Relaxed structures: CaF2

One point defect at a time was put into CaF2: F vacancy; H interstitial. The perfect cell has 24 atoms. Its lattice was held, and the atoms relaxed.

A neutral F vacancy in CaF2 (Fm-3m), 24-atom cell, spin-polarized, relaxed in r2SCAN:
{"group": "F-43m", "cell": {"a": 10.878}, "sites": [["Ca", "16e", 0.1242, 0.1242, 0.1242], ["Ca", "16e", 0.1247, 0.1247, 0.6247], ["F", "4a", 0, 0, 0], ["F", "4b", 0, 0, 0.5], ["F", "4d", 0.25, 0.25, 0.75], ["F", "24f", 0, 0, 0.2498], ["F", "24g", 0.0011, 0.25, 0.25]]}

A neutral F vacancy in CaF2 (Fm-3m), 24-atom cell, spin-polarized, relaxed in r2SCAN+D3(BJ)-ATM:
{"group": "F-43m", "cell": {"a": 10.848}, "sites": [["Ca", "16e", 0.1253, 0.1253, 0.1253], ["Ca", "16e", 0.1257, 0.1257, 0.6257], ["F", "4a", 0, 0, 0], ["F", "4c", 0.25, 0.25, 0.25], ["F", "4d", 0.25, 0.25, 0.75], ["F", "24f", 0, 0, 0.2511], ["F", "24g", 0.0002, 0.25, 0.75]]}

A neutral H interstitial in CaF2 (Fm-3m), 24-atom cell, spin-polarized, relaxed in r2SCAN:
{"group": "Fm-3m", "cell": {"a": 10.878}, "sites": [["Ca", "8c", 0.25, 0.25, 0.25], ["Ca", "24e", 0, 0, 0.2505], ["F", "32f", 0.1246, 0.1246, 0.3754], ["F", "32f", 0.1263, 0.1263, 0.1263], ["H", "4a", 0, 0, 0]]}

A neutral H interstitial in CaF2 (Fm-3m), 24-atom cell, spin-polarized, relaxed in PBEsol:
{"group": "Fm-3m", "cell": {"a": 10.841}, "sites": [["Ca", "8c", 0.25, 0.25, 0.25], ["Ca", "24e", 0, 0, 0.2504], ["F", "32f", 0.1247, 0.1247, 0.3753], ["F", "32f", 0.1263, 0.1263, 0.1263], ["H", "4a", 0, 0, 0]]}

A neutral H interstitial in CaF2 (Fm-3m), 24-atom cell, spin-polarized, relaxed in r2SCAN+D3(BJ)-ATM:
{"group": "Fm-3m", "cell": {"a": 10.848}, "sites": [["Ca", "8c", 0.25, 0.25, 0.25], ["Ca", "24e", 0, 0, 0.2495], ["F", "32f", 0.1246, 0.1246, 0.1246], ["F", "32f", 0.1263, 0.1263, 0.3737], ["H", "4b", 0, 0, 0.5]]}
